Crystal record: CuAg3O4 (Fmmm)

CuAg3O4 was modelled from AgO (C2/c) by replacing 25% of the Ag by Cu in an ordered pattern.

The DFT code relaxed the cell in r2SCAN, with the DFT code's soft PAW datasets, plane waves to 500 eV, Gaussian smearing of 0.1 eV. A copy was also relaxed with PBEsol and the machine-learned potential SevenNet-0.

Computing times, on virtual CPUs of a shared AMD EPYC server
Method | k-points | One run
r2SCAN | 9×9×9 | 1.7 min on 1 CPU
PBEsol | 9×9×9 | 48 s on 1 CPU
r2SCAN (second run) | 9×9×9 | 63 s on 1 CPU
HSE06 | 7×7×7 | 69 s on 6 CPUs
SevenNet-0 | n/a | under 1 s on 1 CPU
PBEsol+DMFT (w2dynamics) | 8×8×8 | not given
One run is the wall time to compute the 8-atom cell from scratch, at fixed geometry with those k-points, plus any analysis of its bands, orbitals and charges, which differs between methods. DMFT's k-points and times are for primitive cells, which can have fewer atoms, and one run covers its bands and all the iterations of its loop.

The density of states is a broadened average over interpolated bands, and can be 20% or more from the value at the Fermi level itself. A review of the runs doubts the band gap from PBEsol+DMFT (w2dynamics), as the run may have ended in a false, metastable or unconverged electronic or spin state.

The crystal is orthorhombic (Fmmm). Its primitive cell in JSON:
{"lattice_angstrom": [[-0.2122, 4.4838, -0.0073], [-4.4811, 0.2123, -0.1539], [-2.3204, -2.1357, 5.3404]], "species": ["O", "O", "O", "O", "Cu", "Ag", "Ag", "Ag"], "fractional": [[0.5928, 0.4072, 0.2378], [0.1449, 0.8551, 0.2378], [0.9072, 0.0928, 0.7622], [0.3551, 0.6449, 0.7622], [0.25, 0.75, 0.0], [0.75, 0.25, 0.0], [0.0, 0.5, 0.5], [0.5, 0.0, 0.5]]}

Formation energy (eV/atom): r2SCAN gives −0.306, PBEsol gives −0.247, SevenNet-0 gives −0.260
Volume per atom (Å³): r2SCAN gives 13.58, PBEsol gives 13.36, SevenNet-0 gives 14.21
Bulk modulus (GPa): r2SCAN gives 122, PBEsol gives 128, SevenNet-0 gives 98
Density of states within 0.4 eV of E_F (states/eV per atom): r2SCAN gives 0.48, PBEsol gives 0.49

It has no band gap in r2SCAN, and the states at the Fermi level are mainly O p and Ag d. The hybrid HSE06 in a DFT program disagrees on the formation energy, giving −0.046 eV/atom. Dynamical mean-field theory (PBEsol+DMFT in w2dynamics; U = 9.4 eV and J = 0.98 eV on Cu d; a static U of 8 eV on O p) describes the paramagnet at 600 K. Such results depend on U and J, and some true Mott insulators stay metals. The paramagnet is a Fermi liquid. It has a mass enhancement of 1.0 and no large unscreened d moment.

At 0 K, PBEsol finds no imaginary vibration at the zone centre, though the hybrid HSE06 in a DFT program finds it unstable, with imaginary vibration at the zone centre (down to 103i cm⁻¹). Its r2SCAN energy of mixing from AgO and CuO in the P42/mmc structure is −13 meV/atom.